Orthorhombic RbBeCl3 from first principles

The starting structure is a calculated one from the Alexandria database (agm005725767).

The geometry is from HSE06 (VASP, 450 eV cutoff) under symmetry constraints. Single-point runs followed with MS2 (VASP). Values from r2SCAN (VASP) and the machine-learned potential PET-OMAD-S follow a separate relaxation.

Computing times, on virtual CPUs of a shared Intel Xeon server
Method | k-points | One run
HSE06 (VASP) | 3×3×3 | 7.3 min on 6 CPUs
r2SCAN (VASP) | 4×4×4 | 2.9 min on 1 CPU
MS2 (VASP) | 4×4×4 | 8.2 min on 1 CPU
TASK (VASP) | 4×4×4 | 3.7 min on 1 CPU
HSE12s (VASP) | 2×2×3 | 3.3 min on 2 CPUs
PET-OMAD-S | n/a | under 1 s on 1 CPU
One run is the wall time to compute the 10-atom cell from scratch, at fixed geometry with those k-points, plus any analysis of its bands, orbitals and charges, which differs between methods. Semilocal runs correct the energies, forces and stresses of HSE06 (VASP) for a coarse k-mesh, and a single run's time leaves them out.

The HSE06 k-mesh is coarse, which can put its gap about 0.05 eV off.

The crystal is orthorhombic (Cmc21). Its primitive cell in extended XYZ format, in Å:
10
Lattice="3.4874 -7.1465 0 3.4874 7.1465 0 0 0 5.7609" pbc="T T T"
Be 3.487 1.049 5.279
Be 3.487 -1.049 2.398
Cl 3.487 0.857 3.176
Cl 3.487 -0.857 0.295
Cl 5.154 2.013 5.742
Cl 1.821 -2.013 2.862
Cl 1.821 2.013 5.742
Cl 5.154 -2.013 2.862
Rb 3.487 4.968 0.008
Rb 3.487 -4.968 2.888

Rb has 8 Cl at 3.39 to 3.74 Å; Be has 4 Cl at 1.98 to 2.11 Å.

Property | Method and value
Band gap (eV) | HSE06 gives 6.61, r2SCAN gives 6.08, MS2 gives 5.96
Formation energy (eV/atom) | HSE06 gives −1.802, r2SCAN gives −1.935, PET-OMAD-S gives −1.733
Volume per atom (Å³) | HSE06 gives 28.72, r2SCAN gives 26.79, PET-OMAD-S gives 27.11
Harmonic-mean electron mass (m_e) | r2SCAN gives 0.461
Harmonic-mean hole mass (m_e) | r2SCAN gives 1.98
Highest TO phonon at Γ (cm⁻¹) | PET-OMAD-S gives 618

In HSE06 the gap is indirect; the conduction edge is mainly Cl s and Rb s. TASK in the program VASP disagrees on the band gap, giving 8.85 eV.

At 0 K, PBEsol in the program GPAW finds almost no stiffness against one strain.